Orthorhombic MnNi5Ag6 from first principles

MnNi5Ag6 was modelled from MnNi5Zn6 (Immm) by replacing Zn by Ag.

Method
Our DFT code relaxed the cell in PBEsol, with our DFT code's soft PAW datasets, plane waves to 420 eV, Gaussian smearing of 0.1 eV. That geometry also served for rMS-RPBEl (VASP). A copy was also relaxed with the machine-learned potential SevenNet-0.

Computing times, on virtual CPUs of a shared AMD EPYC server
Method | k-points | One run
PBEsol (our DFT code) | 9×9×9 | 3 min on 2 CPUs
rMS-RPBEl (VASP) | 9×9×9 | not given
r2SCAN (our DFT code) | 9×9×9 | 1.9 min on 4 CPUs
SevenNet-0 | n/a | under 1 s on 1 CPU
PBEsol+DMFT (w2dynamics) | 10×10×10 | not given
One run is the wall time to compute the 12-atom cell from scratch, at fixed geometry with those k-points, plus any analysis of its bands, orbitals and charges, which differs between methods. DMFT's k-points and times are for primitive cells, which can have fewer atoms, and one run covers its bands and all the iterations of its loop.

The formation energy's elemental references include antiferromagnetic fcc Mn. rMS-RPBEl is a regularised meta-GGA “made simple”, meant for molecules on metals. The density of states is a broadened average over interpolated bands, and can be 20% or more from the value at the Fermi level itself. Bulk MnNi5Ag6 was computed with parallel spins. At its relaxed geometry under PBEsol, the lower of two antiparallel starts ends within 15 meV per magnetic atom, so the true order is left open.

Structure
data_MnNi5Ag6
_symmetry_space_group_name_H-M 'Immm'
_symmetry_Int_Tables_number 71
_cell_length_a 3.838
_cell_length_b 7.496
_cell_length_c 11.464
_cell_angle_alpha 90
_cell_angle_beta 90
_cell_angle_gamma 90
loop_
_atom_site_label
_atom_site_fract_x
_atom_site_fract_y
_atom_site_fract_z
Mn1 0 0 0
Ni1 0 0.5 0
Ni2 0 0 0.3295
Ni3 0.5 0 0.1609
Ag1 0 0.2393 0.5
Ag2 0 0.2558 0.168

Properties
Formation energy (eV/atom): PBEsol gives 0.264, SevenNet-0 gives 0.208
Spin moment per atom (μB): PBEsol gives 0.45, rMS-RPBEl gives 0.51
Volume per atom (Å³): PBEsol gives 13.74, SevenNet-0 gives 14.51
Bulk modulus (GPa): PBEsol gives 153, SevenNet-0 gives 124
Density of states within 0.4 eV of E_F (states/eV per atom): PBEsol gives 1.11, rMS-RPBEl gives 0.90
Shear modulus (GPa): PBEsol gives 52, SevenNet-0 gives 37

It has no band gap in PBEsol, and the states at the Fermi level are mainly Ni d. Dynamical mean-field theory (PBEsol+DMFT in w2dynamics; U = 6 eV and J = 0.76 eV on Mn d; U = 8.5 eV and J = 0.93 eV on Ni d) describes the paramagnet at 600 K. Such results depend on U and J. The paramagnet is a metal whose carriers scatter off the localised d electrons of Mn, so no mass enhancement is given. It has unscreened d moments of up to 3.8 μB.

Stability
At 0 K, PBEsol finds no imaginary vibration at the zone centre, though SevenNet-0 finds a vibration that is very soft or unstable. In PBEsol it is unstable against its elements.